Relaxed structures: VPdTe4

In a sheet of VPdTe4, one V atom in 6 was replaced by Cr, Fe or Bi. All runs used one cell of 36 atoms, in which the atoms and the in-plane lattice relaxed.

A sheet of VPdTe4, spin-polarized, relaxed in PBEsol:
36
Lattice="6.1683 10.9089 0 -12.3366 0 0 0 0 16.7123" pbc="T T F"
Te -10.803 1.818 6.42
Te -4.635 1.818 6.42
Te -4.635 5.454 6.42
Te 1.534 5.454 6.42
Te -4.635 9.091 6.42
Te 1.534 9.091 6.42
Te -7.517 0 6.969
Te -1.349 0 6.969
Te -7.517 3.636 6.969
Te -1.349 3.636 6.969
Te -7.517 7.273 6.969
Te -1.349 7.273 6.969
V -11.303 0 8.272
V -5.134 0 8.272
V -5.134 3.636 8.272
V 1.034 3.636 8.272
V -5.134 7.273 8.272
V 1.034 7.273 8.272
Pd -8.91 1.818 8.385
Pd -2.741 1.818 8.385
Pd -8.91 5.454 8.385
Pd -2.741 5.454 8.385
Pd -2.741 9.091 8.385
Pd 3.427 9.091 8.385
Te -6.502 1.818 9.739
Te -0.334 1.818 9.739
Te -6.502 5.454 9.739
Te -0.334 5.454 9.739
Te -6.502 9.091 9.739
Te -0.334 9.091 9.739
Te -9.737 0 10.245
Te -3.569 0 10.245
Te -9.737 3.636 10.245
Te -3.569 3.636 10.245
Te -3.569 7.273 10.245
Te 2.6 7.273 10.245

A sheet of VPdTe4, spin-polarized, relaxed in r2SCAN (doubtful):
36
Lattice="6.3166 11.5274 0 -12.6332 0 0 0 0 16.7123" pbc="T T F"
Te -11.042 1.921 6.471
Te -4.725 1.921 6.471
Te -4.725 5.764 6.471
Te 1.592 5.764 6.471
Te -4.725 9.606 6.471
Te 1.592 9.606 6.471
Te -7.763 0 7.011
Te -1.446 0 7.011
Te -7.763 3.842 7.011
Te -1.446 3.842 7.011
Te -7.763 7.685 7.011
Te -1.446 7.685 7.011
V -11.643 0 8.27
V -5.327 0 8.27
V -5.327 3.842 8.27
V 0.99 3.842 8.27
V -5.327 7.685 8.27
V 0.99 7.685 8.27
Pd -9.05 1.921 8.386
Pd -2.734 1.921 8.386
Pd -9.05 5.764 8.386
Pd -2.734 5.764 8.386
Pd -2.734 9.606 8.386
Pd 3.583 9.606 8.386
Te -6.663 1.921 9.724
Te -0.346 1.921 9.724
Te -6.663 5.764 9.724
Te -0.346 5.764 9.724
Te -6.663 9.606 9.724
Te -0.346 9.606 9.724
Te -9.927 0 10.168
Te -3.611 0 10.168
Te -9.927 3.842 10.168
Te -3.611 3.842 10.168
Te -3.611 7.685 10.168
Te 2.706 7.685 10.168

Cr substituting for V in a sheet of VPdTe4, 1 in 6, spin-polarized, relaxed in PBEsol:
36
Lattice="6.1524 10.9601 0 -12.3049 0 0 0 0 16.7123" pbc="T T F"
Te -4.64 1.844 6.433
Te -4.571 5.467 6.387
Te 1.581 5.493 6.387
Te 1.512 9.116 6.433
Te -10.865 1.853 6.485
Te -4.712 9.107 6.485
Te -7.518 0 7.011
Te -1.315 0 6.951
Te -7.521 3.652 6.954
Te -1.341 3.662 6.95
Te -7.494 7.298 6.95
Te -1.369 7.308 6.954
Cr -11.319 0 8.303
V -5.103 0 8.258
V -5.136 3.723 8.27
V 1.032 3.769 8.286
V -5.12 7.191 8.286
V 1.017 7.237 8.27
Pd -8.877 1.835 8.401
Pd -2.71 1.835 8.363
Pd -8.892 5.477 8.386
Pd -2.739 5.484 8.386
Pd -2.725 9.125 8.401
Pd 3.442 9.125 8.363
Te -6.452 1.83 9.723
Te -0.289 1.853 9.722
Te -6.441 9.107 9.722
Te -0.3 9.13 9.723
Te -6.537 5.464 9.762
Te -0.385 5.496 9.762
Te -9.707 0 10.233
Te -3.5 0 10.208
Te -3.546 3.641 10.227
Te 2.606 7.319 10.227
Te -9.715 3.629 10.259
Te -3.562 7.331 10.259

Cr substituting for V in a sheet of VPdTe4, 1 in 6, spin-polarized, relaxed in r2SCAN (doubtful):
36
Lattice="6.3572 11.5644 0 -12.7145 0 0 0 0 16.7123" pbc="T T F"
Te -4.767 1.946 6.489
Te -4.698 5.805 6.505
Te 1.659 5.759 6.505
Te 1.59 9.618 6.489
Te -11.102 1.92 6.569
Te -4.744 9.645 6.569
Te -1.649 0 6.804
Te -7.775 3.909 6.98
Te -1.433 3.853 7.015
Te -7.79 7.712 7.015
Te -1.418 7.655 6.98
Te -7.852 0 7.058
Cr -12.103 0 8.223
V -5.378 0 8.28
V -5.341 3.879 8.284
V 0.989 3.868 8.309
V -5.369 7.696 8.309
V 1.016 7.686 8.284
Pd -2.75 1.927 8.352
Pd -9.015 2.008 8.384
Pd -9.072 5.794 8.402
Pd -2.714 5.771 8.402
Pd -2.657 9.557 8.384
Pd 3.607 9.637 8.352
Te -6.677 1.946 9.742
Te -0.319 9.618 9.742
Te -0.407 1.966 9.776
Te -6.704 5.762 9.757
Te -0.347 5.802 9.757
Te -6.764 9.598 9.776
Te -10.019 0 9.892
Te -3.617 0 10.138
Te -3.581 3.824 10.153
Te -9.955 3.853 10.174
Te -3.597 7.711 10.174
Te 2.777 7.74 10.153

Fe substituting for V in a sheet of VPdTe4, 1 in 6, spin-polarized, relaxed in PBEsol:
36
Lattice="6.2556 10.949 0 -12.5111 0 0 0 0 16.7123" pbc="T T F"
Te -4.73 1.897 6.434
Te 1.707 5.4 6.406
Te -4.549 5.549 6.406
Te 1.526 9.052 6.434
Te -11.045 1.748 6.683
Te -4.79 9.201 6.683
Te -7.552 3.762 6.885
Te -1.297 7.187 6.885
Te -7.646 0 7.033
Te -1.49 0 6.956
Te -1.324 3.669 6.981
Te -7.58 7.28 6.981
V -5.192 0 8.225
Pd -8.871 1.973 8.339
V -5.196 3.804 8.263
V 1.036 3.787 8.331
V 1.06 7.145 8.263
V -5.22 7.162 8.331
Pd -2.616 8.976 8.339
Fe -11.932 0 8.378
Pd -2.798 1.876 8.359
Pd -9.004 5.451 8.417
Pd -2.748 5.498 8.417
Pd 3.458 9.073 8.359
Te -6.528 1.87 9.675
Te -0.375 1.881 9.722
Te -6.631 9.068 9.722
Te -0.272 9.079 9.675
Te -9.915 0 9.814
Te -6.655 5.451 9.793
Te -0.399 5.498 9.793
Te -3.58 0 10.182
Te -3.606 3.662 10.231
Te 2.65 7.287 10.231
Te -9.88 3.56 10.278
Te -3.624 7.389 10.278

Fe substituting for V in a sheet of VPdTe4, 1 in 6, spin-polarized, relaxed in r2SCAN (doubtful):
36
Lattice="6.3753 11.5464 0 -12.7507 0 0 0 0 16.7123" pbc="T T F"
Te -4.775 1.949 6.488
Te 1.666 5.724 6.498
Te -4.709 5.823 6.498
Te 1.6 9.598 6.488
Te -11.166 1.839 6.634
Te -4.791 9.707 6.634
Te -1.605 0 6.927
Te -7.844 0 7.031
Te -7.774 3.916 6.966
Te -1.439 3.851 7.012
Te -1.399 7.63 6.966
Te -7.814 7.695 7.012
Fe -12.155 0 8.26
V -5.389 0 8.277
V -5.347 3.882 8.28
V 0.995 3.852 8.308
V -5.38 7.694 8.308
V 1.029 7.665 8.28
Pd -2.777 1.934 8.38
Pd -9.019 2.013 8.355
Pd -9.095 5.775 8.399
Pd -2.719 5.771 8.399
Pd -2.643 9.534 8.355
Pd 3.599 9.613 8.38
Te -0.401 1.913 9.725
Te -6.693 1.951 9.729
Te -6.776 9.633 9.725
Te -0.317 9.596 9.729
Te -10.104 0 9.794
Te -6.719 5.774 9.757
Te -0.344 5.773 9.757
Te -3.666 0 10.164
Te -9.982 3.837 10.165
Te -3.608 3.852 10.166
Te -3.607 7.709 10.165
Te 2.768 7.694 10.166

Bi substituting for V in a sheet of VPdTe4, 1 in 6, spin-polarized, relaxed in PBEsol:
36
Lattice="6.1582 11.3116 0 -12.3163 0 0 0 0 16.7123" pbc="T T F"
Te -5.114 2.026 6.139
Te 1.044 9.285 6.139
Te -4.46 5.613 6.404
Te 1.698 5.699 6.404
Te -10.772 2.078 6.598
Te -4.614 9.233 6.598
Te -2.557 0 6.771
Te -7.415 3.797 6.884
Te -1.257 7.515 6.884
Te -7.453 0 6.957
Te -1.38 3.729 7.09
Te -7.539 7.583 7.09
V -4.928 0 7.981
V -5.032 3.814 8.219
V 1.126 7.498 8.219
Pd -8.682 1.994 8.331
V 1.083 3.943 8.322
V -5.076 7.369 8.322
Pd -2.524 9.318 8.331
Pd -2.708 5.626 8.422
Pd -8.866 5.685 8.422
Bi -12.093 0 8.472
Pd -2.57 1.935 8.644
Pd 3.588 9.376 8.644
Te -6.289 1.792 9.572
Te -0.131 9.519 9.572
Te -6.474 5.428 9.727
Te -0.315 5.884 9.727
Te -9.506 0 9.888
Te -0.299 2.422 10.129
Te -6.457 8.889 10.129
Te -3.524 0 10.208
Te -9.539 3.782 10.194
Te -3.381 7.53 10.194
Te -3.543 3.784 10.277
Te 2.615 7.528 10.277
